Relaxed structures: LaAu2

The outermost plane of Au on both faces of a (110) film of LaAu2 was replaced by Cu, Ag or Pt. The film has 12 atoms in its cell. They relaxed, at the in-plane lattice that an earlier step gave it.

A (110) film of LaAu2, about 8 Å thick, relaxed in PBEsol:
12
Lattice="5.938 0.0125 0 -0.1893 5.935 0 0 0 20.5377" pbc="T T F"
Au 1.89 2.321 6.852
La 4.838 0.814 7.468
Au 5.663 3.89 8.033
Au 1.772 0.016 8.363
La 2.881 3.228 9.441
Au 5.75 2.091 10.183
Au 3.657 0.321 10.355
La 0.399 5.106 11.097
Au 1.697 2.383 12.175
Au 3.555 4.456 12.505
La 4.569 1.598 13.07
Au 1.579 0.078 13.685

A (110) film of LaAu2, about 8 Å thick, with Cu for the outermost Au, relaxed in PBEsol:
12
Lattice="5.938 0.0125 0 -0.1893 5.935 0 0 0 19.8331" pbc="T T F"
Cu 1.576 2.358 6.716
La 4.788 0.768 7.168
Au 5.712 3.935 7.705
Au 1.772 0.161 7.961
La 2.892 3.242 9.116
Au 5.774 2.081 9.805
Au 3.633 0.33 10.028
La 0.387 5.092 10.717
Au 1.697 2.239 11.873
Au 3.505 4.412 12.128
La 4.619 1.644 12.666
Cu 1.893 0.041 13.117

A (110) film of LaAu2, about 8 Å thick, with Ag for the outermost Au, relaxed in PBEsol:
12
Lattice="5.938 0.0125 0 -0.1893 5.935 0 0 0 19.8331" pbc="T T F"
Ag 1.785 2.443 6.411
La 4.824 0.776 7.15
Au 5.685 3.927 7.711
Au 1.788 0.137 7.941
La 2.879 3.22 9.138
Au 5.763 2.092 9.821
Au 3.644 0.32 10.012
La 0.401 5.114 10.696
Au 1.681 2.262 11.892
Au 3.533 4.42 12.122
La 4.583 1.636 12.683
Ag 1.495 5.891 13.423

A (110) film of LaAu2, about 8 Å thick, with Pt for the outermost Au, relaxed in PBEsol:
12
Lattice="5.938 0.0125 0 -0.1893 5.935 0 0 0 19.8331" pbc="T T F"
Pt 2.755 2.194 6.481
La 5.249 1.278 7.087
Au 1.822 5.842 7.751
Au 5.487 4.24 8.059
La 2.627 2.993 9.045
Au 3.892 0.103 9.761
Au 5.515 2.308 10.072
La 0.653 5.341 10.788
Au 3.73 4.106 11.774
Au 1.458 2.492 12.082
La 4.158 1.133 12.747
Pt 0.714 0.205 13.352
